Relaxed structures: Ti2NbRu4Al

In Ti2NbRu4Al, one Al atom in 4 was replaced by Zn or Pb. All runs used one cell of 32 atoms, in which the atoms and the lattice relaxed.

Zn substituting for Al in Ti2NbRu4Al (R-3m), 1 in 4, relaxed in PBE (Quantum ESPRESSO):
{"group": "R-3m", "cell": {"a": 8.729, "c": 21.434}, "sites": [["Al", "9e", 0, 0.5, 0], ["Nb", "3b", 0, 0, 0.5], ["Nb", "9d", 0, 0.5, 0.5], ["Ru", "6c", 0, 0, 0.1268], ["Ru", "6c", 0, 0, 0.3765], ["Ru", "18h", 0.0008, 0.5004, 0.1257], ["Ru", "18h", 0.003, 0.5015, 0.3769], ["Ti", "6c", 0, 0, 0.2547], ["Ti", "18h", 0.0018, 0.5009, 0.7446], ["Zn", "3a", 0, 0, 0]]}

Pb substituting for Al in Ti2NbRu4Al (R-3m), 1 in 4, relaxed in PBE (Quantum ESPRESSO):
{"group": "R-3m", "cell": {"a": 8.777, "c": 21.571}, "sites": [["Al", "9d", 0, 0.5, 0.5], ["Nb", "3a", 0, 0, 0], ["Nb", "9e", 0, 0.5, 0], ["Pb", "3b", 0, 0, 0.5], ["Ru", "6c", 0, 0, 0.1239], ["Ru", "6c", 0, 0, 0.3715], ["Ru", "18h", 0.0012, 0.5006, 0.6254], ["Ru", "18h", 0.0084, 0.5042, 0.8771], ["Ti", "6c", 0, 0, 0.2458], ["Ti", "18h", 0.005, 0.5025, 0.7534]]}
